Relaxed structures: Ca2OsInO6

In Ca2OsInO6, one In atom in 4 was replaced by Al or Ga. All runs used one cell of 40 atoms, in which the atoms and the lattice relaxed.

Ca2OsInO6 (P21/c), spin-polarized, not the ground state, relaxed in HSE06:
{"group": "P2_1/c", "cell": {"a": 5.474, "b": 5.675, "c": 9.559, "beta": 124.81}, "sites": [["Ca", "4e", 0.2638, 0.0562, 0.7486], ["In", "2a", 0, 0, 0], ["O", "4e", 0.1587, 0.0395, 0.263], ["O", "4e", 0.2617, 0.6891, 0.0514], ["O", "4e", 0.3744, 0.2143, 0.058], ["Os", "2d", 0.5, 0, 0.5]]}

Ca2OsInO6 (P21/c), spin-polarized, not the ground state, relaxed in PBEsol:
{"group": "P2_1/c", "cell": {"a": 5.453, "b": 5.684, "c": 9.529, "beta": 124.76}, "sites": [["Ca", "4e", 0.2654, 0.06, 0.7484], ["In", "2a", 0, 0, 0], ["O", "4e", 0.1531, 0.0424, 0.2629], ["O", "4e", 0.2609, 0.6875, 0.0535], ["O", "4e", 0.3801, 0.2127, 0.0612], ["Os", "2d", 0.5, 0, 0.5]]}

Ca2OsInO6 (P21/c), spin-polarized, not the ground state, relaxed in r2SCAN+D3(BJ)-ATM:
{"group": "P2_1/c", "cell": {"a": 5.461, "b": 5.682, "c": 9.541, "beta": 124.8}, "sites": [["Ca", "4e", 0.2648, 0.0589, 0.7487], ["In", "2a", 0, 0, 0], ["O", "4e", 0.1553, 0.0402, 0.2622], ["O", "4e", 0.2601, 0.6884, 0.0524], ["O", "4e", 0.3765, 0.2123, 0.0589], ["Os", "2d", 0.5, 0, 0.5]]}

Al substituting for In in Ca2OsInO6 (P21/c), 1 in 4, spin-polarized, not the ground state, relaxed in HSE06:
{"group": "P-1", "cell": {"a": 7.809, "b": 7.822, "c": 9.476, "alpha": 113.44, "beta": 113.56, "gamma": 91.72}, "sites": [["Al", "1f", 0.5, 0, 0.5], ["Ca", "2i", 0.1499, 0.0866, 0.2535], ["Ca", "2i", 0.1661, 0.6174, 0.2596], ["Ca", "2i", 0.349, 0.9029, 0.7518], ["Ca", "2i", 0.353, 0.3982, 0.7417], ["In", "1g", 0, 0.5, 0.5], ["In", "2i", 0.2492, 0.2513, 0.0035], ["O", "2i", 0.0204, 0.2141, 0.448], ["O", "2i", 0.0392, 0.7265, 0.0579], ["O", "2i", 0.1017, 0.561, 0.7675], ["O", "2i", 0.1715, 0.96, 0.9543], ["O", "2i", 0.1802, 0.1534, 0.7393], ["O", "2i", 0.2282, 0.9386, 0.4596], ["O", "2i", 0.2971, 0.5769, 0.5653], ["O", "2i", 0.305, 0.3518, 0.2646], ["O", "2i", 0.3347, 0.5425, 0.0616], ["O", "2i", 0.4075, 0.9311, 0.2584], ["O", "2i", 0.4687, 0.7852, 0.9583], ["O", "2i", 0.4817, 0.2699, 0.541], ["Os", "1b", 0, 0, 0.5], ["Os", "1h", 0.5, 0.5, 0.5], ["Os", "2i", 0.253, 0.7498, 0.0063]]}

Al substituting for In in Ca2OsInO6 (P21/c), 1 in 4, spin-polarized, not the ground state, relaxed in PBEsol:
{"group": "P-1", "cell": {"a": 7.796, "b": 7.813, "c": 9.447, "alpha": 113.35, "beta": 113.4, "gamma": 92.03}, "sites": [["Al", "1f", 0.5, 0, 0.5], ["Ca", "2i", 0.1506, 0.0837, 0.2533], ["Ca", "2i", 0.1685, 0.6168, 0.2602], ["Ca", "2i", 0.3463, 0.905, 0.7527], ["Ca", "2i", 0.3516, 0.4007, 0.7409], ["In", "1g", 0, 0.5, 0.5], ["In", "2i", 0.2493, 0.2517, 0.0042], ["O", "2i", 0.022, 0.2135, 0.4456], ["O", "2i", 0.0399, 0.7261, 0.0607], ["O", "2i", 0.1007, 0.557, 0.7676], ["O", "2i", 0.1678, 0.958, 0.951], ["O", "2i", 0.1838, 0.1552, 0.7399], ["O", "2i", 0.2283, 0.9362, 0.4583], ["O", "2i", 0.2994, 0.5814, 0.5693], ["O", "2i", 0.2999, 0.3506, 0.2649], ["O", "2i", 0.3384, 0.5445, 0.0652], ["O", "2i", 0.409, 0.9338, 0.2588], ["O", "2i", 0.4685, 0.7869, 0.9563], ["O", "2i", 0.4806, 0.2694, 0.5423], ["Os", "1b", 0, 0, 0.5], ["Os", "1h", 0.5, 0.5, 0.5], ["Os", "2i", 0.2534, 0.75, 0.0066]]}

Al substituting for In in Ca2OsInO6 (P21/c), 1 in 4, spin-polarized, not the ground state, relaxed in r2SCAN:
{"group": "P-1", "cell": {"a": 7.818, "b": 7.834, "c": 9.481, "alpha": 113.42, "beta": 113.48, "gamma": 91.86}, "sites": [["Al", "1f", 0.5, 0, 0.5], ["Ca", "2i", 0.1503, 0.0852, 0.2534], ["Ca", "2i", 0.1672, 0.6168, 0.2598], ["Ca", "2i", 0.3476, 0.9039, 0.7519], ["Ca", "2i", 0.3524, 0.3999, 0.7418], ["In", "1g", 0, 0.5, 0.5], ["In", "2i", 0.2492, 0.2513, 0.0037], ["O", "2i", 0.0212, 0.2144, 0.4471], ["O", "2i", 0.0388, 0.7258, 0.0587], ["O", "2i", 0.1007, 0.5593, 0.7668], ["O", "2i", 0.1699, 0.9597, 0.953], ["O", "2i", 0.1816, 0.1546, 0.74], ["O", "2i", 0.2292, 0.9375, 0.4593], ["O", "2i", 0.2972, 0.5789, 0.5663], ["O", "2i", 0.3031, 0.3508, 0.2642], ["O", "2i", 0.336, 0.5424, 0.0623], ["O", "2i", 0.4085, 0.932, 0.2592], ["O", "2i", 0.4689, 0.7856, 0.957], ["O", "2i", 0.4809, 0.269, 0.5415], ["Os", "1b", 0, 0, 0.5], ["Os", "1h", 0.5, 0.5, 0.5], ["Os", "2i", 0.2531, 0.7497, 0.0063]]}

Al substituting for In in Ca2OsInO6 (P21/c), 1 in 4, spin-polarized, not the ground state, relaxed in r2SCAN+D3(BJ)-ATM:
{"group": "P-1", "cell": {"a": 7.801, "b": 7.817, "c": 9.459, "alpha": 113.42, "beta": 113.46, "gamma": 91.89}, "sites": [["Al", "1f", 0.5, 0, 0.5], ["Ca", "2i", 0.1503, 0.0849, 0.2534], ["Ca", "2i", 0.1673, 0.6167, 0.2599], ["Ca", "2i", 0.3473, 0.904, 0.752], ["Ca", "2i", 0.3522, 0.4002, 0.7418], ["In", "1g", 0, 0.5, 0.5], ["In", "2i", 0.2492, 0.2513, 0.0039], ["O", "2i", 0.0215, 0.2144, 0.4468], ["O", "2i", 0.0387, 0.7254, 0.0588], ["O", "2i", 0.1004, 0.5589, 0.7666], ["O", "2i", 0.1694, 0.9595, 0.9527], ["O", "2i", 0.1818, 0.1549, 0.7402], ["O", "2i", 0.2294, 0.9373, 0.4594], ["O", "2i", 0.2973, 0.5795, 0.5666], ["O", "2i", 0.3025, 0.3505, 0.2641], ["O", "2i", 0.3365, 0.5423, 0.0623], ["O", "2i", 0.4087, 0.9321, 0.2592], ["O", "2i", 0.4689, 0.7857, 0.9566], ["O", "2i", 0.4806, 0.2688, 0.5416], ["Os", "1b", 0, 0, 0.5], ["Os", "1h", 0.5, 0.5, 0.5], ["Os", "2i", 0.2531, 0.7497, 0.0063]]}

Ga substituting for In in Ca2OsInO6 (P21/c), 1 in 4, spin-polarized, not the ground state, relaxed in HSE06:
{"group": "P-1", "cell": {"a": 7.835, "b": 7.84, "c": 9.498, "alpha": 113.38, "beta": 113.55, "gamma": 91.86}, "sites": [["Ca", "2i", 0.15, 0.0874, 0.2539], ["Ca", "2i", 0.1654, 0.6135, 0.2566], ["Ca", "2i", 0.3458, 0.9008, 0.7515], ["Ca", "2i", 0.3533, 0.4024, 0.7443], ["Ga", "1f", 0.5, 0, 0.5], ["In", "1g", 0, 0.5, 0.5], ["In", "2i", 0.2492, 0.2506, 0.0024], ["O", "2i", 0.0222, 0.2142, 0.4485], ["O", "2i", 0.0386, 0.7264, 0.0564], ["O", "2i", 0.1005, 0.5603, 0.7661], ["O", "2i", 0.1708, 0.9582, 0.9501], ["O", "2i", 0.1835, 0.1527, 0.7388], ["O", "2i", 0.221, 0.9318, 0.4542], ["O", "2i", 0.2962, 0.5778, 0.5629], ["O", "2i", 0.3065, 0.3506, 0.264], ["O", "2i", 0.3331, 0.543, 0.0605], ["O", "2i", 0.4063, 0.935, 0.2521], ["O", "2i", 0.4669, 0.7817, 0.9551], ["O", "2i", 0.4795, 0.2754, 0.5451], ["Os", "1b", 0, 0, 0.5], ["Os", "1h", 0.5, 0.5, 0.5], ["Os", "2i", 0.2518, 0.7496, 0.0042]]}

Ga substituting for In in Ca2OsInO6 (P21/c), 1 in 4, spin-polarized, not the ground state, relaxed in PBEsol:
{"group": "P-1", "cell": {"a": 7.824, "b": 7.831, "c": 9.469, "alpha": 113.26, "beta": 113.42, "gamma": 92.19}, "sites": [["Ca", "2i", 0.151, 0.0847, 0.2542], ["Ca", "2i", 0.168, 0.6126, 0.2568], ["Ca", "2i", 0.3429, 0.9025, 0.7521], ["Ca", "2i", 0.3519, 0.4053, 0.7439], ["Ga", "1f", 0.5, 0, 0.5], ["In", "1g", 0, 0.5, 0.5], ["In", "2i", 0.2492, 0.2508, 0.0028], ["O", "2i", 0.0239, 0.2137, 0.4463], ["O", "2i", 0.0393, 0.7257, 0.0589], ["O", "2i", 0.0993, 0.5563, 0.7661], ["O", "2i", 0.1669, 0.9561, 0.9466], ["O", "2i", 0.1873, 0.1544, 0.7392], ["O", "2i", 0.22, 0.9284, 0.4521], ["O", "2i", 0.2984, 0.5821, 0.5665], ["O", "2i", 0.3018, 0.3493, 0.2641], ["O", "2i", 0.3367, 0.545, 0.0639], ["O", "2i", 0.4078, 0.9385, 0.2523], ["O", "2i", 0.4666, 0.783, 0.953], ["O", "2i", 0.478, 0.2753, 0.5468], ["Os", "1b", 0, 0, 0.5], ["Os", "1h", 0.5, 0.5, 0.5], ["Os", "2i", 0.2521, 0.7498, 0.0045]]}

Ga substituting for In in Ca2OsInO6 (P21/c), 1 in 4, spin-polarized, not the ground state, relaxed in r2SCAN:
{"group": "P-1", "cell": {"a": 7.845, "b": 7.852, "c": 9.503, "alpha": 113.34, "beta": 113.49, "gamma": 92.01}, "sites": [["Ca", "2i", 0.1506, 0.086, 0.254], ["Ca", "2i", 0.1668, 0.6129, 0.2568], ["Ca", "2i", 0.3444, 0.9017, 0.7515], ["Ca", "2i", 0.3525, 0.4039, 0.7444], ["Ga", "1f", 0.5, 0, 0.5], ["In", "1g", 0, 0.5, 0.5], ["In", "2i", 0.2492, 0.2505, 0.0025], ["O", "2i", 0.0232, 0.2145, 0.4476], ["O", "2i", 0.0382, 0.7257, 0.0572], ["O", "2i", 0.0994, 0.5586, 0.7654], ["O", "2i", 0.1691, 0.958, 0.949], ["O", "2i", 0.1849, 0.1538, 0.7395], ["O", "2i", 0.2217, 0.9306, 0.4539], ["O", "2i", 0.2963, 0.5797, 0.5638], ["O", "2i", 0.3047, 0.3495, 0.2635], ["O", "2i", 0.3345, 0.5429, 0.0612], ["O", "2i", 0.4074, 0.9361, 0.253], ["O", "2i", 0.4671, 0.7821, 0.954], ["O", "2i", 0.4785, 0.2745, 0.5456], ["Os", "1b", 0, 0, 0.5], ["Os", "1h", 0.5, 0.5, 0.5], ["Os", "2i", 0.2518, 0.7495, 0.0042]]}

Ga substituting for In in Ca2OsInO6 (P21/c), 1 in 4, spin-polarized, not the ground state, relaxed in r2SCAN+D3(BJ)-ATM:
{"group": "P-1", "cell": {"a": 7.828, "b": 7.835, "c": 9.481, "alpha": 113.34, "beta": 113.47, "gamma": 92.05}, "sites": [["Ca", "2i", 0.1507, 0.0856, 0.254], ["Ca", "2i", 0.167, 0.6128, 0.2569], ["Ca", "2i", 0.344, 0.9019, 0.7516], ["Ca", "2i", 0.3524, 0.4042, 0.7444], ["Ga", "1f", 0.5, 0, 0.5], ["In", "1g", 0, 0.5, 0.5], ["In", "2i", 0.2492, 0.2505, 0.0026], ["O", "2i", 0.0234, 0.2146, 0.4474], ["O", "2i", 0.0381, 0.7252, 0.0573], ["O", "2i", 0.0991, 0.5582, 0.7652], ["O", "2i", 0.1686, 0.9579, 0.9487], ["O", "2i", 0.1851, 0.1542, 0.7397], ["O", "2i", 0.2219, 0.9302, 0.4539], ["O", "2i", 0.2964, 0.5803, 0.5641], ["O", "2i", 0.3041, 0.3493, 0.2634], ["O", "2i", 0.335, 0.5428, 0.0613], ["O", "2i", 0.4077, 0.9362, 0.253], ["O", "2i", 0.4672, 0.7824, 0.9537], ["O", "2i", 0.4782, 0.2744, 0.5457], ["Os", "1b", 0, 0, 0.5], ["Os", "1h", 0.5, 0.5, 0.5], ["Os", "2i", 0.2519, 0.7495, 0.0042]]}
